Relaxed structures: ScVO4

Biaxial strain was applied to ScVO4 in the (110) plane. Positive strain is tensile. The atoms and the rest of the lattice relaxed, so that the only stress is the imposed one.

ScVO4 (I41/a), -2% biaxial strain in the (110) plane, relaxed in r2SCAN:
{"group": "C2/c", "cell": {"a": 6.723, "b": 10.407, "c": 4.815, "beta": 133.14}, "sites": [["O", "8f", 0.1551, 0.2073, 0.1469], ["O", "8f", 0.2388, 0.4595, 0.3173], ["Sc", "4e", 0, 0.3757, 0.75], ["V", "4e", 0, 0.1172, 0.25]]}

ScVO4 (I41/a), -2% biaxial strain in the (110) plane, relaxed in PBEsol:
{"group": "C2/c", "cell": {"a": 6.703, "b": 10.336, "c": 4.799, "beta": 133.0}, "sites": [["O", "8f", 0.1541, 0.2078, 0.1458], ["O", "8f", 0.238, 0.4603, 0.3138], ["Sc", "4e", 0, 0.3756, 0.75], ["V", "4e", 0, 0.116, 0.25]]}

ScVO4 (I41/a), -1% biaxial strain in the (110) plane, relaxed in r2SCAN:
{"group": "C2/c", "cell": {"a": 6.791, "b": 10.513, "c": 4.833, "beta": 134.07}, "sites": [["O", "8f", 0.158, 0.2073, 0.1482], ["O", "8f", 0.2385, 0.4584, 0.3227], ["Sc", "4e", 0, 0.3755, 0.75], ["V", "4e", 0, 0.1211, 0.25]]}

ScVO4 (I41/a), -1% biaxial strain in the (110) plane, relaxed in PBEsol:
{"group": "C2/c", "cell": {"a": 6.771, "b": 10.442, "c": 4.817, "beta": 133.98}, "sites": [["O", "8f", 0.1574, 0.2078, 0.1471], ["O", "8f", 0.2375, 0.4592, 0.3203], ["Sc", "4e", 0, 0.3754, 0.75], ["V", "4e", 0, 0.1204, 0.25]]}

ScVO4 (I41/a), +1% biaxial strain in the (110) plane, relaxed in r2SCAN:
{"group": "C2/c", "cell": {"a": 6.778, "b": 10.726, "c": 4.826, "beta": 134.12}, "sites": [["O", "8f", 0.1594, 0.2943, 0.1493], ["O", "8f", 0.2381, 0.0429, 0.3219], ["Sc", "4e", 0, 0.1242, 0.75], ["V", "4e", 0, 0.3787, 0.25]]}

ScVO4 (I41/a), +1% biaxial strain in the (110) plane, relaxed in PBEsol:
{"group": "C2/c", "cell": {"a": 6.747, "b": 10.653, "c": 4.803, "beta": 134.01}, "sites": [["O", "8f", 0.1588, 0.2937, 0.148], ["O", "8f", 0.2369, 0.0421, 0.3192], ["Sc", "4e", 0, 0.1243, 0.75], ["V", "4e", 0, 0.3794, 0.25]]}

ScVO4 (I41/a), +2% biaxial strain in the (110) plane, relaxed in r2SCAN:
{"group": "C2/c", "cell": {"a": 6.697, "b": 10.832, "c": 4.805, "beta": 133.27}, "sites": [["O", "8f", 0.1586, 0.2962, 0.15], ["O", "8f", 0.2378, 0.043, 0.3164], ["Sc", "4e", 0, 0.1229, 0.75], ["V", "4e", 0, 0.3823, 0.25]]}

ScVO4 (I41/a), +2% biaxial strain in the (110) plane, relaxed in PBEsol:
{"group": "C2/c", "cell": {"a": 6.656, "b": 10.758, "c": 4.775, "beta": 133.07}, "sites": [["O", "8f", 0.1576, 0.2957, 0.1487], ["O", "8f", 0.2367, 0.042, 0.3122], ["Sc", "4e", 0, 0.1231, 0.75], ["V", "4e", 0, 0.3837, 0.25]]}

ScVO4 (I41/a), +2% biaxial strain in the (110) plane, other dimensions held, relaxed in r2SCAN:
{"group": "C2/c", "cell": {"a": 6.861, "b": 10.832, "c": 4.9, "beta": 134.43}, "sites": [["O", "8f", 0.1592, 0.2954, 0.1495], ["O", "8f", 0.2385, 0.044, 0.3259], ["Sc", "4e", 0, 0.1237, 0.75], ["V", "4e", 0, 0.3777, 0.25]]}

ScVO4 (I41/a), +2% biaxial strain in the (110) plane, other dimensions held, relaxed in PBEsol:
{"group": "C2/c", "cell": {"a": 6.84, "b": 10.758, "c": 4.885, "beta": 134.43}, "sites": [["O", "8f", 0.1588, 0.2948, 0.1481], ["O", "8f", 0.2373, 0.0433, 0.3243], ["Sc", "4e", 0, 0.1239, 0.75], ["V", "4e", 0, 0.378, 0.25]]}
